Relaxed structures: Sr3ZrTiRuO9

In Sr3ZrTiRuO9, every Sr atom was replaced by Ca, Ba or Pb. Each began in the structure of Sr3ZrTiRuO9, and the atoms and the lattice relaxed within its symmetry.

Sr3ZrTiRuO9 (Amm2), spin-polarized, relaxed in r2SCAN:
{"group": "Amm2", "cell": {"a": 4.008, "b": 5.642, "c": 16.927}, "sites": [["O", "2a", 0, 0, 0.1736], ["O", "2a", 0, 0, 0.4968], ["O", "2a", 0, 0, 0.8355], ["O", "4e", 0.5, 0.2386, 0.7532], ["O", "4e", 0.5, 0.2435, 0.5802], ["O", "4e", 0.5, 0.2473, 0.9157], ["Ru", "2b", 0.5, 0, 0.4973], ["Sr", "2a", 0, 0, 0.3372], ["Sr", "2a", 0, 0, 0.6692], ["Sr", "2a", 0, 0, 0.9921], ["Ti", "2b", 0.5, 0, 0.8339], ["Zr", "2b", 0.5, 0, 0.166]]}

Sr3ZrTiRuO9 (Amm2), spin-polarized, relaxed in PBEsol:
{"group": "Amm2", "cell": {"a": 3.965, "b": 5.622, "c": 16.889}, "sites": [["O", "2a", 0, 0, 0.1774], ["O", "2a", 0, 0, 0.4963], ["O", "2a", 0, 0, 0.8359], ["O", "4e", 0.5, 0.2376, 0.7527], ["O", "4e", 0.5, 0.2443, 0.5796], ["O", "4e", 0.5, 0.2474, 0.9155], ["Ru", "2b", 0.5, 0, 0.4969], ["Sr", "2a", 0, 0, 0.3356], ["Sr", "2a", 0, 0, 0.6724], ["Sr", "2a", 0, 0, 0.9908], ["Ti", "2b", 0.5, 0, 0.8342], ["Zr", "2b", 0.5, 0, 0.1649]]}

Ca3ZrTiRuO9 (Amm2), spin-polarized, unstable to distortion according to a learned potential, relaxed in PBEsol (doubtful):
{"group": "Amm2", "cell": {"a": 3.864, "b": 5.582, "c": 16.879}, "sites": [["Ca", "2a", 0, 0, 0.3329], ["Ca", "2a", 0, 0, 0.6905], ["Ca", "2a", 0, 0, 0.9808], ["O", "2a", 0, 0, 0.1911], ["O", "2a", 0, 0, 0.4918], ["O", "2a", 0, 0, 0.8362], ["O", "4e", 0.5, 0.231, 0.751], ["O", "4e", 0.5, 0.2461, 0.9142], ["O", "4e", 0.5, 0.2479, 0.5773], ["Ru", "2b", 0.5, 0, 0.4958], ["Ti", "2b", 0.5, 0, 0.8344], ["Zr", "2b", 0.5, 0, 0.1618]]}

Ba3ZrTiRuO9 (Amm2), spin-polarized, relaxed in PBEsol:
{"group": "Amm2", "cell": {"a": 4.048, "b": 5.707, "c": 17.117}, "sites": [["Ba", "2a", 0, 0, 0.3368], ["Ba", "2a", 0, 0, 0.6674], ["Ba", "2a", 0, 0, 0.9959], ["O", "2a", 0, 0, 0.1687], ["O", "2a", 0, 0, 0.4986], ["O", "2a", 0, 0, 0.8347], ["O", "4e", 0.5, 0.2403, 0.7534], ["O", "4e", 0.5, 0.2435, 0.5802], ["O", "4e", 0.5, 0.2477, 0.916], ["Ru", "2b", 0.5, 0, 0.4978], ["Ti", "2b", 0.5, 0, 0.8344], ["Zr", "2b", 0.5, 0, 0.1664]]}

Pb3ZrTiRuO9 (Amm2), spin-polarized, unstable to distortion according to a learned potential, relaxed in PBEsol:
{"group": "Amm2", "cell": {"a": 3.99, "b": 5.658, "c": 17.142}, "sites": [["O", "2a", 0, 0, 0.1827], ["O", "2a", 0, 0, 0.504], ["O", "2a", 0, 0, 0.8401], ["O", "4e", 0.5, 0.2357, 0.5842], ["O", "4e", 0.5, 0.2444, 0.92], ["O", "4e", 0.5, 0.2453, 0.7578], ["Pb", "2a", 0, 0, 0.3284], ["Pb", "2a", 0, 0, 0.6509], ["Pb", "2a", 0, 0, 0.9783], ["Ru", "2b", 0.5, 0, 0.4979], ["Ti", "2b", 0.5, 0, 0.8298], ["Zr", "2b", 0.5, 0, 0.1639]]}

Ba3ZrTiRuO9 (Amm2), held on the lattice of Sr3ZrTiRuO9, relaxed in r2SCAN:
{"group": "Amm2", "cell": {"a": 4.008, "b": 5.642, "c": 16.926}, "sites": [["Ba", "2a", 0, 0, 0.3365], ["Ba", "2a", 0, 0, 0.6673], ["Ba", "2a", 0, 0, 0.9967], ["O", "2a", 0, 0, 0.1684], ["O", "2a", 0, 0, 0.4987], ["O", "2a", 0, 0, 0.8345], ["O", "4e", 0.5, 0.2403, 0.7535], ["O", "4e", 0.5, 0.2441, 0.5802], ["O", "4e", 0.5, 0.2468, 0.9156], ["Ru", "2b", 0.5, 0, 0.4976], ["Ti", "2b", 0.5, 0, 0.8349], ["Zr", "2b", 0.5, 0, 0.1668]]}

Ba3ZrTiRuO9 (Amm2), held on the lattice of Sr3ZrTiRuO9, relaxed in PBEsol:
{"group": "Amm2", "cell": {"a": 3.965, "b": 5.622, "c": 16.889}, "sites": [["Ba", "2a", 0, 0, 0.3361], ["Ba", "2a", 0, 0, 0.6678], ["Ba", "2a", 0, 0, 0.9965], ["O", "2a", 0, 0, 0.1693], ["O", "2a", 0, 0, 0.4986], ["O", "2a", 0, 0, 0.8348], ["O", "4e", 0.5, 0.2403, 0.7533], ["O", "4e", 0.5, 0.2438, 0.5799], ["O", "4e", 0.5, 0.2475, 0.9158], ["Ru", "2b", 0.5, 0, 0.4975], ["Ti", "2b", 0.5, 0, 0.8351], ["Zr", "2b", 0.5, 0, 0.1663]]}
